Relaxed structures: Sc2AlN3

One point defect at a time was put into Sc2AlN3: Al vacancy; Sc vacancy (site 1 of 3); Sc vacancy (site 3 of 3). The perfect cell has 48 atoms. Its lattice was held, and the atoms relaxed.

Sc2AlN3 (P-3m1), relaxed in PBE (Quantum ESPRESSO):
{"group": "P-3m1", "cell": {"a": 3.103, "c": 15.09}, "sites": [["Al", "2d", "1/3", "2/3", 0.8372], ["N", "2c", 0, 0, 0.238], ["N", "2d", "1/3", "2/3", 0.0873], ["N", "2d", "1/3", "2/3", 0.5873], ["Sc", "1a", 0, 0, 0], ["Sc", "1b", 0, 0, 0.5], ["Sc", "2d", "1/3", "2/3", 0.3252]]}

A neutral Al vacancy in Sc2AlN3 (P-3m1), 48-atom cell, spin-polarized, relaxed in PBE (Quantum ESPRESSO):
{"group": "P3m1", "cell": {"a": 6.206, "c": 15.09}, "sites": [["Al", "1c", "2/3", "1/3", 0.8401], ["Al", "3d", 0.0004, 0.5002, 0.1629], ["Al", "3d", 0.1647, 0.3295, 0.838], ["N", "1a", 0, 0, 0.4113], ["N", "1a", 0, 0, 0.9139], ["N", "1b", "1/3", "2/3", 0.2379], ["N", "1b", "1/3", "2/3", 0.7616], ["N", "1c", "2/3", "1/3", 0.0875], ["N", "1c", "2/3", "1/3", 0.5876], ["N", "3d", 0.001, 0.5005, 0.4134], ["N", "3d", 0.1665, 0.333, 0.5872], ["N", "3d", 0.1771, 0.3541, 0.0843], ["N", "3d", 0.3318, 0.1659, 0.762], ["N", "3d", 0.3532, 0.1766, 0.241], ["N", "3d", 0.5014, 0.0028, 0.9118], ["Sc", "1a", 0, 0, 0.6743], ["Sc", "1b", "1/3", "2/3", 0.4978], ["Sc", "1b", "1/3", "2/3", 0.9942], ["Sc", "1c", "2/3", "1/3", 0.3292], ["Sc", "3d", 0, 0.5, 0.675], ["Sc", "3d", 0.1639, 0.3277, 0.3195], ["Sc", "3d", 0.3278, 0.1639, 0.0065], ["Sc", "3d", 0.3322, 0.1661, 0.4991]]}

A neutral Sc vacancy (site 1 of 3) in Sc2AlN3 (P-3m1), 48-atom cell, spin-polarized, relaxed in PBE (Quantum ESPRESSO):
{"group": "P3m1", "cell": {"a": 6.206, "c": 15.09}, "sites": [["Al", "1a", 0, 0, 0.8379], ["Al", "1b", "1/3", "2/3", 0.1607], ["Al", "3d", 0.3209, 0.1605, 0.1679], ["Al", "3d", 0.5005, 0.0009, 0.8378], ["N", "1a", 0, 0, 0.0868], ["N", "1a", 0, 0, 0.5871], ["N", "1b", "1/3", "2/3", 0.4114], ["N", "1b", "1/3", "2/3", 0.912], ["N", "1c", "2/3", "1/3", 0.2379], ["N", "1c", "2/3", "1/3", 0.7624], ["N", "3d", 0.0009, 0.5004, 0.085], ["N", "3d", 0.0018, 0.5009, 0.5891], ["N", "3d", 0.1665, 0.3329, 0.7623], ["N", "3d", 0.1717, 0.3433, 0.2327], ["N", "3d", 0.3332, 0.1666, 0.9122], ["N", "3d", 0.3482, 0.1741, 0.4175], ["Sc", "1b", "1/3", "2/3", 0.6735], ["Sc", "1c", "2/3", "1/3", 0.0036], ["Sc", "1c", "2/3", "1/3", 0.5017], ["Sc", "3d", 0.1643, 0.3286, 0.4956], ["Sc", "3d", 0.1667, 0.3334, 0.0007], ["Sc", "3d", 0.3325, 0.1663, 0.6742], ["Sc", "3d", 0.5004, 0.0009, 0.325]]}

A neutral Sc vacancy (site 3 of 3) in Sc2AlN3 (P-3m1), 48-atom cell, spin-polarized, relaxed in PBE (Quantum ESPRESSO):
{"group": "P-3m1", "cell": {"a": 6.206, "c": 15.09}, "sites": [["Al", "2d", "1/3", "2/3", 0.8358], ["Al", "6i", 0.1656, 0.3312, 0.1631], ["N", "2c", 0, 0, 0.2378], ["N", "2d", "1/3", "2/3", 0.0866], ["N", "2d", "1/3", "2/3", 0.5862], ["N", "6i", 0.0026, 0.5013, 0.7643], ["N", "6i", 0.1662, 0.3324, 0.9132], ["N", "6i", 0.1741, 0.3483, 0.4074], ["Sc", "1a", 0, 0, 0], ["Sc", "2d", "1/3", "2/3", 0.3223], ["Sc", "3e", 0, 0.5, 0], ["Sc", "3f", 0, 0.5, 0.5], ["Sc", "6i", 0.1642, 0.3285, 0.6704]]}
